Relaxed structures: CrPd2Au

In CrPd2Au, one Au atom in 8 was replaced by Li, Cu or Pt. All runs used one cell of 32 atoms, in which the atoms and the lattice relaxed.

Li substituting for Au in CrPd2Au (P4/mmm), 1 in 8, spin-polarized, relaxed in r2SCAN:
{"group": "I4/mmm", "cell": {"a": 8.008, "c": 15.268}, "sites": [["Au", "2a", 0, 0, 0], ["Au", "4c", 0, 0.5, 0], ["Au", "4d", 0, 0.5, 0.25], ["Au", "4e", 0, 0, 0.2517], ["Cr", "8f", 0.25, 0.25, 0.25], ["Cr", "8h", 0.2494, 0.2494, 0], ["Li", "2b", 0, 0, 0.5], ["Pd", "16n", 0, 0.2462, 0.3788], ["Pd", "16n", 0, 0.2502, 0.125]]}

Li substituting for Au in CrPd2Au (P4/mmm), 1 in 8, spin-polarized, relaxed in PBEsol:
{"group": "I4/mmm", "cell": {"a": 7.875, "c": 15.176}, "sites": [["Au", "2a", 0, 0, 0], ["Au", "4c", 0, 0.5, 0], ["Au", "4d", 0, 0.5, 0.25], ["Au", "4e", 0, 0, 0.2518], ["Cr", "8f", 0.25, 0.25, 0.25], ["Cr", "8h", 0.2494, 0.2494, 0], ["Li", "2b", 0, 0, 0.5], ["Pd", "16n", 0, 0.2465, 0.3788], ["Pd", "16n", 0, 0.2502, 0.1251]]}

Cu substituting for Au in CrPd2Au (P4/mmm), 1 in 8, spin-polarized, relaxed in r2SCAN:
{"group": "I4/mmm", "cell": {"a": 7.989, "c": 15.3}, "sites": [["Au", "2a", 0, 0, 0], ["Au", "4c", 0, 0.5, 0], ["Au", "4d", 0, 0.5, 0.25], ["Au", "4e", 0, 0, 0.2506], ["Cr", "8f", 0.25, 0.25, 0.25], ["Cr", "8h", 0.2478, 0.2478, 0.5], ["Cu", "2b", 0, 0, 0.5], ["Pd", "16n", 0, 0.2457, 0.3787], ["Pd", "16n", 0, 0.2505, 0.1247]]}

Cu substituting for Au in CrPd2Au (P4/mmm), 1 in 8, spin-polarized, relaxed in PBEsol:
{"group": "I4/mmm", "cell": {"a": 7.855, "c": 15.22}, "sites": [["Au", "2b", 0, 0, 0.5], ["Au", "4c", 0, 0.5, 0], ["Au", "4d", 0, 0.5, 0.25], ["Au", "4e", 0, 0, 0.2493], ["Cr", "8f", 0.25, 0.25, 0.25], ["Cr", "8h", 0.2477, 0.2477, 0], ["Cu", "2a", 0, 0, 0], ["Pd", "16n", 0, 0.2461, 0.1215], ["Pd", "16n", 0, 0.2505, 0.3752]]}

Pt substituting for Au in CrPd2Au (P4/mmm), 1 in 8, spin-polarized, relaxed in r2SCAN:
{"group": "I4/mmm", "cell": {"a": 7.957, "c": 15.509}, "sites": [["Au", "2b", 0, 0, 0.5], ["Au", "4c", 0, 0.5, 0], ["Au", "4d", 0, 0.5, 0.25], ["Au", "4e", 0, 0, 0.2511], ["Cr", "8f", 0.25, 0.25, 0.25], ["Cr", "8h", 0.2438, 0.2438, 0], ["Pd", "16n", 0, 0.2487, 0.1252], ["Pd", "16n", 0, 0.2503, 0.3755], ["Pt", "2a", 0, 0, 0]]}

Pt substituting for Au in CrPd2Au (P4/mmm), 1 in 8, spin-polarized, relaxed in PBEsol:
{"group": "I4/mmm", "cell": {"a": 7.832, "c": 15.383}, "sites": [["Au", "2a", 0, 0, 0], ["Au", "4c", 0, 0.5, 0], ["Au", "4d", 0, 0.5, 0.25], ["Au", "4e", 0, 0, 0.249], ["Cr", "8f", 0.25, 0.25, 0.25], ["Cr", "8h", 0.2443, 0.2443, 0.5], ["Pd", "16n", 0, 0.2487, 0.3751], ["Pd", "16n", 0, 0.2503, 0.1244], ["Pt", "2b", 0, 0, 0.5]]}
